Relaxed structures: Ca2PdAu

The outermost plane of Au on both faces of a (010) film of Ca2PdAu was replaced by Cu, Zn or Pt. The film has 16 atoms in its cell. They relaxed, at the in-plane lattice that an earlier step gave it.

A (010) film of Ca2PdAu, about 9 Å thick (on the ordered crystal's own axes), relaxed in PBEsol:
16
Lattice="7.7938 0.0001 0 -1.9451 5.3956 0 0 0 19.7068" pbc="T T F"
Ca -0.964 3.96 6.538
Au 1.096 1.636 6.563
Ca 2.91 4.134 6.612
Pd 4.751 1.757 6.662
Ca 6.814 1.149 8.733
Pd 0.951 3.493 8.672
Ca 2.94 1.131 8.8
Au 4.897 3.516 8.754
Ca 2.908 4.265 10.907
Au 0.951 1.88 10.953
Pd 4.898 1.903 11.034
Ca -0.965 4.246 10.974
Pd 1.098 3.639 13.044
Ca 2.939 1.262 13.095
Au 4.753 3.76 13.144
Ca 6.813 1.436 13.169

A (010) film of Ca2PdAu, about 9 Å thick (on the ordered crystal's own axes), with Cu for the outermost Au, relaxed in PBEsol:
16
Lattice="7.7938 0.0001 0 -1.9451 5.3956 0 0 0 19.635" pbc="T T F"
Ca 2.975 4.112 6.483
Pd 5.433 1.709 6.624
Cu 0.323 1.807 6.635
Ca -1.107 4.287 6.635
Pd 1.052 3.414 8.477
Ca 2.987 1.132 8.602
Au 4.743 3.489 8.748
Ca 6.711 1.153 8.975
Ca -0.863 4.243 10.66
Au 1.106 1.907 10.887
Ca 2.861 4.263 11.033
Pd 4.797 1.981 11.158
Ca 6.956 1.109 13
Cu 5.526 3.589 13
Pd 0.415 3.687 13.011
Ca 2.874 1.283 13.152

A (010) film of Ca2PdAu, about 9 Å thick (on the ordered crystal's own axes), with Zn for the outermost Au, relaxed in PBEsol:
16
Lattice="7.7938 0.0001 0 -1.9451 5.3956 0 0 0 19.635" pbc="T T F"
Zn 1.599 1.79 6.437
Pd 4.187 1.982 6.542
Ca -0.992 3.933 6.528
Ca 2.864 4.568 6.49
Pd 1.041 3.334 8.466
Au 4.831 3.559 8.663
Ca 6.823 1.218 8.797
Ca 2.975 1.119 8.907
Ca 2.874 4.277 10.728
Ca -0.975 4.178 10.838
Au 1.018 1.836 10.972
Pd 4.808 2.062 11.169
Ca 2.985 0.827 13.145
Ca 6.84 1.462 13.107
Pd 1.661 3.414 13.093
Zn 4.25 3.606 13.198

A (010) film of Ca2PdAu, about 9 Å thick (on the ordered crystal's own axes), with Pt for the outermost Au, relaxed in PBEsol:
16
Lattice="7.7938 0.0001 0 -1.9451 5.3956 0 0 0 19.635" pbc="T T F"
Ca 2.878 3.939 6.53
Ca -0.923 4.046 6.516
Pd 4.868 1.719 6.61
Pt 0.98 1.728 6.656
Ca 2.908 1.104 8.697
Ca 6.839 1.138 8.665
Pd 0.96 3.52 8.724
Au 4.885 3.499 8.689
Au 0.964 1.897 10.946
Pd 4.889 1.876 10.911
Ca 2.941 4.292 10.938
Ca -0.99 4.257 10.97
Pd 0.981 3.677 13.025
Pt 4.869 3.668 12.979
Ca 6.772 1.35 13.119
Ca 2.971 1.457 13.105
